Relaxed structures: WMoS4

Biaxial strain was applied to WMoS4 in the (0001) plane. Positive strain is tensile. The atoms and the rest of the lattice relaxed, so that the only stress is the imposed one.

WMoS4 (P-3m1), -1% biaxial strain in the (0001) plane, relaxed in PBE+D3(BJ) (VASP):
{"group": "P-3m1", "cell": {"a": 3.119, "c": 24.283}, "sites": [["Mo", "2d", "1/3", "2/3", 0.3753], ["S", "2d", "1/3", "2/3", 0.06], ["S", "2d", "1/3", "2/3", 0.1907], ["S", "2d", "1/3", "2/3", 0.5598], ["S", "2d", "1/3", "2/3", 0.6895], ["W", "2d", "1/3", "2/3", 0.8747]]}

WMoS4 (P-3m1), -2% biaxial strain in the (0001) plane, relaxed in PBE+D3(BJ) (VASP):
{"group": "P-3m1", "cell": {"a": 3.088, "c": 24.364}, "sites": [["Mo", "2d", "1/3", "2/3", 0.3753], ["S", "2d", "1/3", "2/3", 0.0597], ["S", "2d", "1/3", "2/3", 0.191], ["S", "2d", "1/3", "2/3", 0.5596], ["S", "2d", "1/3", "2/3", 0.6898], ["W", "2d", "1/3", "2/3", 0.8747]]}

WMoS4 (P-3m1), -3% biaxial strain in the (0001) plane, relaxed in PBE+D3(BJ) (VASP):
{"group": "P-3m1", "cell": {"a": 3.056, "c": 24.451}, "sites": [["Mo", "2d", "1/3", "2/3", 0.3753], ["S", "2d", "1/3", "2/3", 0.0594], ["S", "2d", "1/3", "2/3", 0.1912], ["S", "2d", "1/3", "2/3", 0.5594], ["S", "2d", "1/3", "2/3", 0.69], ["W", "2d", "1/3", "2/3", 0.8747]]}

WMoS4 (P-3m1), -3% biaxial strain in the (0001) plane, other dimensions held, relaxed in PBE+D3(BJ) (VASP):
{"group": "P-3m1", "cell": {"a": 3.056, "c": 24.199}, "sites": [["Mo", "2d", "1/3", "2/3", 0.3753], ["S", "2d", "1/3", "2/3", 0.0588], ["S", "2d", "1/3", "2/3", 0.1919], ["S", "2d", "1/3", "2/3", 0.5587], ["S", "2d", "1/3", "2/3", 0.6906], ["W", "2d", "1/3", "2/3", 0.8747]]}
